Crystal record: PbGeSiS6 (P2)

This crystal was derived from SnGeSiO6 (P2; itself made from SiO2 by substitution) by replacing Sn by Hf, then replacing O by S, then replacing Hf by Pb.

Structure relaxed by PBE in the program VASP. Also run on that structure: the hybrid HSE06@PBE (GPAW). Relaxed separately: the machine-learned potential SevenNet-l3i5.

Computing times, on virtual CPUs of a shared server
Method | k-points | One run
PBE (VASP) | 4×3×4 | not given
r2SCAN (GPAW) | 4×3×4 | 4.2 min on 4 CPUs
HSE06@PBE (GPAW) | 2×2×2 | 68 s on 2 CPUs
SevenNet-l3i5 | n/a | under 1 s on 1 CPU
One run is the wall time to compute the 9-atom cell from scratch, at fixed geometry with those k-points, plus any analysis of its bands, orbitals and charges, which differs between methods.

A machine-learned potential finds that this structure, once disturbed, distorts and gains at least 253 meV per atom. Spin-orbit coupling is left out of the properties listed below, though the crystal holds Pb. The formation energy's elemental references include the S8 molecule.

The crystal is monoclinic (P2). Its primitive cell in extended XYZ format, in Å:
9
Lattice="6.7688 0 -0.131 0 7.4155 0 -3.4824 0 5.9134" pbc="T T T"
S 3.166 3.934 3.919
S -1.847 1.061 5.071
S 1.512 6.111 4.752
S 0.12 3.934 1.863
S 5.133 1.061 0.712
S 1.775 6.111 1.03
Si 1.643 5.012 2.891
Ge 3.384 7.333 -0.065
Pb -1.741 2.52 2.957

Si has 4 S at 2.13 to 2.16 Å; Ge has 4 S at 2.23 to 2.30 Å; Pb has 4 S at 2.57 to 2.58 Å.

Band gap (eV): PBE gives 0.24, HSE06@PBE gives 1.00
Formation energy (eV/atom): PBE gives −0.116, SevenNet-l3i5 gives −0.132
Volume per atom (Å³): PBE gives 32.60, SevenNet-l3i5 gives 33.53

The PBE gap is so narrow that the bands may be crossed or inverted. Local-orbital LDA in the program SIESTA disagrees on the volume per atom, giving 29.89 Å³.

At 0 K, SevenNet-l3i5 finds it unstable, with imaginary vibration at the zone centre (down to 60i cm⁻¹).